Relaxed structures: InAl5As6

One point defect at a time was put into InAl5As6: Al vacancy (site 1 of 3); As vacancy (site 1 of 4); As vacancy (site 4 of 4). The perfect cell has 24 atoms. Its lattice was held, and the atoms relaxed.

InAl5As6 (R3), relaxed in r2SCAN (VASP):
{"group": "R3", "cell": {"a": 7.018, "c": 19.998}, "sites": [["Al", "3a", 0, 0, 0.3321], ["Al", "3a", 0, 0, 0.669], ["Al", "9b", 0.0041, 0.3372, 0.1668], ["As", "3a", 0, 0, 0.1308], ["As", "3a", 0, 0, 0.456], ["As", "3a", 0, 0, 0.7936], ["As", "9b", 0.0197, 0.3362, 0.29], ["In", "3a", 0, 0, 0.0001]]}

InAl5As6 (R3), relaxed in PBEsol (VASP):
{"group": "R3", "cell": {"a": 7.019, "c": 19.991}, "sites": [["Al", "3a", 0, 0, 0.3318], ["Al", "3a", 0, 0, 0.6693], ["Al", "9b", 0.0001, 0.3292, 0.5001], ["As", "3a", 0, 0, 0.1308], ["As", "3a", 0, 0, 0.4558], ["As", "3a", 0, 0, 0.7937], ["As", "9b", 0.019, 0.3366, 0.29], ["In", "3a", 0, 0, 0.0002]]}

A neutral Al vacancy (site 1 of 3) in InAl5As6 (R3), 24-atom cell, relaxed in r2SCAN (VASP):
23
Lattice="-7.0176 0 0 -3.5088 -6.0774 0 3.5088 -2.0258 13.3322" pbc="T T T"
Al -7.018 -4.052 0.045
As -8.066 -6.096 0.88
As -4.723 -3.937 0.88
As -1.246 -2.121 0.88
Al -8.192 -6.099 3.373
Al -4.658 -4.045 3.373
Al -1.186 -2.011 3.373
As -3.509 -6.077 4.133
As -7.018 -4.052 4.085
As -3.509 -2.026 4.227
In 0 -4.052 6.729
Al -3.509 -2.026 6.712
As -1.448 -6.184 7.487
As -4.447 -4.24 7.487
As -1.123 -1.731 7.487
Al -1.216 -6.081 9.948
Al -4.652 -4.091 9.948
Al -1.149 -1.984 9.948
As -3.509 -2.026 10.687
As 0 -4.052 10.773
As -3.509 -6.077 10.901
Al 0 -4.052 13.285
In -3.509 -2.026 13.317

A neutral Al vacancy (site 1 of 3) in InAl5As6 (R3), 24-atom cell, relaxed in PBEsol (VASP):
23
Lattice="-7.0188 0 0 -3.5094 -6.0784 0 3.5094 -2.0261 13.3274" pbc="T T T"
Al -7.019 -4.052 0.057
As -8.083 -6.103 0.893
As -4.711 -3.948 0.893
As -1.244 -2.106 0.893
Al -8.23 -6.102 3.395
Al -4.638 -4.076 3.395
Al -1.17 -1.978 3.395
As -7.019 -4.052 4.085
As -3.509 -2.026 4.235
As -3.509 -6.078 4.299
In 0 -4.052 6.738
Al -3.509 -2.026 6.731
As -1.526 -6.176 7.442
As -4.416 -4.312 7.442
As -1.076 -1.669 7.442
Al -1.229 -6.075 9.911
Al -4.653 -4.105 9.911
Al -1.137 -1.977 9.911
As -3.509 -2.026 10.645
As 0 -4.052 10.749
As -3.509 -6.078 10.904
Al 0 -4.052 13.263
In -3.509 -2.026 13.277

A neutral As vacancy (site 1 of 4) in InAl5As6 (R3), 24-atom cell, spin-polarized, relaxed in r2SCAN (VASP):
23
Lattice="-7.0176 0 0 -3.5088 -6.0774 0 3.5088 -2.0258 13.3322" pbc="T T T"
Al -3.509 -2.026 0.018
Al -7.018 -4.052 0.117
As -8.107 -6.099 0.94
As -4.7 -3.972 0.94
As -1.228 -2.084 0.94
Al -8.296 -6.101 3.436
Al -4.604 -4.134 3.436
Al -1.135 -1.92 3.436
As -7.018 -4.052 4.05
As -3.509 -2.026 4.222
Al -3.509 -6.077 6.328
In -7.018 -4.052 6.66
Al -3.509 -2.026 6.689
As -1.304 -6.179 7.464
As -4.523 -4.117 7.464
As -1.19 -1.858 7.464
Al -1.231 -6.065 9.961
Al -4.658 -4.111 9.961
Al -1.129 -1.979 9.961
As -3.509 -2.026 10.635
As 0 -4.052 10.801
As -3.509 -6.077 10.933
In -3.509 -2.026 13.263

A neutral As vacancy (site 1 of 4) in InAl5As6 (R3), 24-atom cell, spin-polarized, relaxed in PBEsol (VASP) (doubtful):
23
Lattice="-7.0188 0 0 -3.5094 -6.0784 0 3.5094 -2.0261 13.3274" pbc="T T T"
Al -3.509 -2.026 0.029
Al -7.019 -4.052 0.16
As -8.132 -6.105 0.963
As -4.684 -3.99 0.963
As -1.221 -2.062 0.963
Al -8.334 -6.106 3.468
Al -4.583 -4.165 3.468
Al -1.12 -1.886 3.468
As -7.019 -4.052 4.054
As -3.509 -2.026 4.237
Al -3.509 -6.078 6.191
In 0 -4.052 6.669
Al -3.509 -2.026 6.712
As -1.335 -6.172 7.438
As -4.515 -4.149 7.438
As -1.168 -1.836 7.438
Al -1.247 -6.057 9.945
Al -4.659 -4.13 9.945
Al -1.113 -1.969 9.945
As -3.509 -2.026 10.593
As 0 -4.052 10.797
As -3.509 -6.078 10.961
In -3.509 -2.026 13.221

A neutral As vacancy (site 4 of 4) in InAl5As6 (R3), 24-atom cell, spin-polarized, relaxed in r2SCAN (VASP):
23
Lattice="-7.0176 0 0 -3.5088 -6.0774 0 3.5088 -2.0258 13.3322" pbc="T T T"
In -3.509 -6.077 0.041
Al -3.509 -2.026 0.096
As -8.046 -6.042 0.978
As -4.78 -3.947 0.978
As -1.209 -2.166 0.978
Al -8.151 -6.048 3.474
Al -4.722 -4.035 3.474
Al -1.162 -2.072 3.474
As -3.509 -6.077 4.218
As -3.509 -2.026 4.276
In -7.018 -4.052 5.884
Al -3.509 -6.077 6.717
Al -3.509 -2.026 6.764
As -1.162 -6.046 7.436
As -4.71 -4.061 7.436
As -1.146 -2.049 7.436
Al -1.159 -6.031 9.938
Al -4.724 -4.065 9.938
Al -1.135 -2.059 9.938
As -3.509 -2.026 10.698
As -3.509 -6.077 10.803
As 0 -4.052 10.906
Al -3.509 -6.077 13.31

A neutral As vacancy (site 4 of 4) in InAl5As6 (R3), 24-atom cell, spin-polarized, relaxed in PBEsol (VASP) (doubtful):
23
Lattice="-7.0188 0 0 -3.5094 -6.0784 0 3.5094 -2.0261 13.3274" pbc="T T T"
In -3.509 -6.078 0.051
Al -3.509 -2.026 0.126
As -8.051 -6.03 0.989
As -4.789 -3.957 0.989
As -1.197 -2.169 0.989
Al -8.129 -6.004 3.498
Al -4.773 -4.038 3.498
Al -1.135 -2.115 3.498
As -3.509 -6.078 4.218
As -3.509 -2.026 4.268
In -7.019 -4.052 5.837
Al -3.509 -6.078 6.712
Al -3.509 -2.026 6.755
As -1.148 -6.025 7.417
As -4.736 -4.06 7.417
As -1.135 -2.072 7.417
Al -1.15 -6.024 9.929
Al -4.736 -4.062 9.929
Al -1.133 -2.071 9.929
As -3.509 -2.026 10.694
As -3.509 -6.078 10.772
As 0 -4.052 10.925
Al -3.509 -6.078 13.282
